Relaxed structures: Te2As2S

Biaxial strain was applied to Te2As2S in the (100) plane. Positive strain is tensile. Indices refer to the conventional cell of the ordered crystal (C2/m). The atoms and the rest of the lattice relaxed, so that the only stress is the imposed one.

Te2As2S (C2/m), relaxed in PBE+D3(BJ) (GPAW):
{"group": "C2/m", "cell": {"a": 13.34, "b": 3.867, "c": 9.633, "beta": 97.16}, "sites": [["As", "4i", 0.1088, 0.5, 0.4382], ["As", "4i", 0.1937, 0, 0.1409], ["S", "4i", 0.04, 0, 0.2927], ["Te", "4i", 0.1168, 0.5, 0.9488], ["Te", "4i", 0.2076, 0, 0.6538]]}

Te2As2S (C2/m), -1.2% biaxial strain in the (100) plane, relaxed in PBE+D3(BJ) (GPAW):
{"group": "C2/m", "cell": {"a": 13.419, "b": 3.82, "c": 9.517, "beta": 96.39}, "sites": [["As", "4i", 0.1085, 0.5, 0.4412], ["As", "4i", 0.1928, 0, 0.1405], ["S", "4i", 0.0402, 0, 0.293], ["Te", "4i", 0.1165, 0.5, 0.9475], ["Te", "4i", 0.2086, 0, 0.6545]]}

Te2As2S (C2/m), +1.2% biaxial strain in the (100) plane, relaxed in PBE+D3(BJ) (GPAW):
{"group": "C2/m", "cell": {"a": 13.269, "b": 3.913, "c": 9.752, "beta": 98.02}, "sites": [["As", "4i", 0.1093, 0.5, 0.4348], ["As", "4i", 0.1948, 0, 0.1415], ["S", "4i", 0.0402, 0, 0.2919], ["Te", "4i", 0.1169, 0.5, 0.9504], ["Te", "4i", 0.2064, 0, 0.6529]]}

Te2As2S (C2/m), +2.4% biaxial strain in the (100) plane, relaxed in PBE+D3(BJ) (GPAW):
{"group": "C2/m", "cell": {"a": 13.2, "b": 3.959, "c": 9.871, "beta": 98.95}, "sites": [["As", "4i", 0.1095, 0.5, 0.4313], ["As", "4i", 0.1957, 0, 0.1413], ["S", "4i", 0.0402, 0, 0.2902], ["Te", "4i", 0.117, 0.5, 0.9517], ["Te", "4i", 0.2055, 0, 0.6522]]}

Te2As2S (C2/m), +2.4% biaxial strain in the (100) plane, other dimensions held, relaxed in PBE+D3(BJ) (GPAW):
{"group": "C2/m", "cell": {"a": 13.344, "b": 3.959, "c": 9.866, "beta": 97.27}, "sites": [["As", "4i", 0.1105, 0.5, 0.4351], ["As", "4i", 0.1967, 0, 0.143], ["S", "4i", 0.0423, 0, 0.2972], ["Te", "4i", 0.1187, 0.5, 0.9561], ["Te", "4i", 0.2065, 0, 0.654]]}
